Relaxed structures: ScNiO3

In ScNiO3, the spins of the Ni atoms were started parallel, alternating in sign from one plane of Ni to the next, or absent. The atoms, the lattice and the sizes of the moments relaxed in each state.

ScNiO3 (Pnma), spins ferromagnetic, relaxed in r2SCAN (VASP):
{"group": "Pnma", "cell": {"a": 5.328, "b": 7.261, "c": 4.938}, "sites": [["Ni", "4a", 0, 0, 0], ["O", "4c", 0.049, 0.25, 0.8689], ["O", "8d", 0.1909, 0.0653, 0.3122], ["Sc", "4c", 0.0818, 0.75, 0.5282]]}

ScNiO3 (Pnma), spins ferromagnetic, relaxed in PBEsol (VASP):
{"group": "Pnma", "cell": {"a": 5.32, "b": 7.194, "c": 4.908}, "sites": [["Ni", "4a", 0, 0, 0], ["O", "4c", 0.0494, 0.25, 0.8674], ["O", "8d", 0.1912, 0.0654, 0.3138], ["Sc", "4c", 0.0844, 0.75, 0.5306]]}

ScNiO3 (started in Pnma), spins alternating (001) planes, relaxed in r2SCAN (VASP):
{"group": "P2_1/m", "cell": {"a": 4.94, "b": 7.05, "c": 5.489, "beta": 90.0}, "sites": [["Ni", "2a", 0, 0, 0], ["Ni", "2d", 0.5, 0, 0.5], ["O", "2e", 0.1333, 0.75, 0.0497], ["O", "2e", 0.3668, 0.75, 0.5497], ["O", "4f", 0.188, 0.0618, 0.3232], ["O", "4f", 0.3118, 0.0618, 0.8233], ["Sc", "2e", 0.0277, 0.25, 0.5903], ["Sc", "2e", 0.4722, 0.25, 0.0903]]}

ScNiO3 (Pnma), spins alternating (001) planes, relaxed in PBEsol (VASP):
{"group": "Pnma", "cell": {"a": 5.352, "b": 7.097, "c": 4.923}, "sites": [["Ni", "4a", 0, 0, 0], ["O", "4c", 0.0489, 0.25, 0.1316], ["O", "8d", 0.1907, 0.0633, 0.6855], ["Sc", "4c", 0.0857, 0.75, 0.4704]]}

ScNiO3 (Pnma), spins alternating (010) planes, relaxed in r2SCAN (VASP):
{"group": "Pnma", "cell": {"a": 5.408, "b": 7.165, "c": 4.936}, "sites": [["Ni", "4a", 0, 0, 0], ["O", "4c", 0.0487, 0.75, 0.8665], ["O", "8d", 0.1832, 0.5643, 0.3098], ["Sc", "4c", 0.0872, 0.25, 0.5288]]}

ScNiO3 (started in Pnma), spins alternating (010) planes, relaxed in PBEsol (VASP):
{"group": "P2_1/c", "cell": {"a": 7.217, "b": 4.894, "c": 5.319, "beta": 90.02}, "sites": [["Ni", "2a", 0, 0, 0], ["Ni", "2b", 0.5, 0, 0], ["O", "4e", 0.0658, 0.688, 0.8088], ["O", "4e", 0.2502, 0.1326, 0.9517], ["O", "4e", 0.4337, 0.6883, 0.8087], ["Sc", "4e", 0.2499, 0.5313, 0.0853]]}

ScNiO3 (Pnma), spins alternating (110) planes, relaxed in r2SCAN (VASP):
{"group": "Pnma", "cell": {"a": 5.495, "b": 7.042, "c": 4.942}, "sites": [["Ni", "4a", 0, 0, 0], ["O", "4c", 0.0497, 0.25, 0.1341], ["O", "8d", 0.1768, 0.0623, 0.6892], ["Sc", "4c", 0.0909, 0.75, 0.4717]]}

ScNiO3 (started in Pnma), spins alternating (110) planes, relaxed in PBEsol (VASP):
{"group": "P2_1/c", "cell": {"a": 4.927, "b": 5.357, "c": 8.621, "beta": 124.85}, "sites": [["Ni", "2a", 0, 0, 0], ["Ni", "2d", 0.5, 0, 0.5], ["O", "4e", 0.1223, 0.6909, 0.9373], ["O", "4e", 0.2522, 0.1909, 0.9372], ["O", "4e", 0.3815, 0.5491, 0.75], ["Sc", "4e", 0.2205, 0.5857, 0.25]]}

ScNiO3 (Pnma), no spin, relaxed in r2SCAN (VASP):
{"group": "Pnma", "cell": {"a": 5.364, "b": 7.112, "c": 4.961}, "sites": [["Ni", "4a", 0, 0, 0], ["O", "4c", 0.048, 0.25, 0.8714], ["O", "8d", 0.1908, 0.0619, 0.3141], ["Sc", "4c", 0.0833, 0.75, 0.5266]]}

ScNiO3 (Pnma), no spin, relaxed in PBEsol (VASP):
{"group": "Pnma", "cell": {"a": 5.356, "b": 7.077, "c": 4.927}, "sites": [["Ni", "4a", 0, 0, 0], ["O", "4c", 0.0492, 0.25, 0.8685], ["O", "8d", 0.191, 0.0628, 0.315], ["Sc", "4c", 0.0857, 0.75, 0.5295]]}
